Relaxed structures: LaNi2B2C

One point defect at a time was put into LaNi2B2C: Ni-on-B antisite; La vacancy. The perfect cell has 30 atoms. Its lattice was held, and the atoms relaxed.

A neutral Ni-on-B antisite in LaNi2B2C (I4/mmm), 30-atom cell, relaxed in PBEsol (VASP):
{"group": "I4", "cell": {"a": 8.386, "c": 9.708}, "sites": [["B", "2a", 0, 0, 0.9145], ["B", "8c", 0.0981, 0.7007, 0.7542], ["B", "8c", 0.0995, 0.7009, 0.4487], ["C", "2a", 0, 0, 0.0645], ["C", "8c", 0.0986, 0.6986, 0.6016], ["La", "2a", 0, 0, 0.6024], ["La", "8c", 0.0996, 0.7012, 0.1038], ["Ni", "2a", 0, 0, 0.2453], ["Ni", "4b", 0, 0.5, 0.353], ["Ni", "8c", 0.1008, 0.2053, 0.8483], ["Ni", "8c", 0.1073, 0.2163, 0.3602]]}

A neutral La vacancy in LaNi2B2C (I4/mmm), 30-atom cell, relaxed in PBEsol (VASP):
{"group": "I4/m", "cell": {"a": 8.386, "c": 9.708}, "sites": [["B", "4e", 0, 0, 0.3475], ["B", "16i", 0.1041, 0.6962, 0.1527], ["C", "2b", 0, 0, 0.5], ["C", "8h", 0.1008, 0.6989, 0], ["La", "8h", 0.1076, 0.6993, 0.5], ["Ni", "4d", 0, 0.5, 0.25], ["Ni", "16i", 0.0975, 0.1979, 0.2446]]}
